Tetragonal YNpSb2 from first principles

This crystal was derived from NpSb (Fm-3m) by replacing 50% of the Np by Y in an ordered pattern.

How was it computed?
The geometry is from PBEsol (our DFT code, 420 eV cutoff) under symmetry constraints. Single-point runs followed with the hybrid HSE06 (our DFT code).

Computing times, on virtual CPUs of a shared AMD EPYC server
Method | k-points | One run
PBEsol (our DFT code) | 9×9×6 | 39 s on 2 CPUs
r2SCAN (VASP) | 9×9×6 | not given
MS1 (VASP) | 9×9×6 | not given
HSE06 (our DFT code) | 9×9×6 | 13 min on 16 CPUs
One run is the wall time to compute the 4-atom cell from scratch, at fixed geometry with those k-points, plus any analysis of its bands, orbitals and charges, which differs between methods.

In compounds of U, Np and Pu the orbital moment opposes the spin and is usually the larger, so a spin moment doesn't compare with a measured moment. Several 5f metals to which DFT gives moments, such as δ-Pu and UAl2, really have no magnetic order. Spin-orbit coupling is strong in a 5f shell, and a method leaves it out unless its name or settings say otherwise. PBEsol: Without a Hubbard U, the 5f levels lie too near the Fermi level, and PBEsol's volumes for magnetic 5f compounds are typically 4 to 5% below the measured ones. HSE06: A partly filled 5f shell can settle in one of several states, which need not be the lowest, nor the same in every cell. HSE06 tends to make a metal's bands too wide and its moments too large, so a GGA is often nearer to measurement. The spins were started parallel, and another order may lie lower.

What does the calculation predict?
Formation energy (eV/atom): PBEsol gives −0.569
Spin moment per atom (μB): PBEsol gives 0.98, HSE06 gives 0.99
Volume per atom (Å³): PBEsol gives 28.53
Bulk modulus (GPa): PBEsol gives 67

It has no band gap in PBEsol, and the states at the Fermi level are mainly Np f. It has none in HSE06 either. r2SCAN in the program VASP disagrees on the formation energy, giving −1.183 eV/atom. r2SCAN-L in the program VASP has no result, as it failed a test of convergence. The hybrid HSE06 in the program VASP has no result, as it failed a test of convergence.

What is known of its stability?
At 0 K, PBEsol finds no imaginary vibration at the zone centre.

Where are the atoms?
Tetragonal, P4/mmm (No. 123), with a = 4.326 Å, c = 6.099 Å
Sb 1b (0, 0, 1/2), 1c (1/2, 1/2, 0)
Y 1a (0, 0, 0)
Np 1d (1/2, 1/2, 1/2)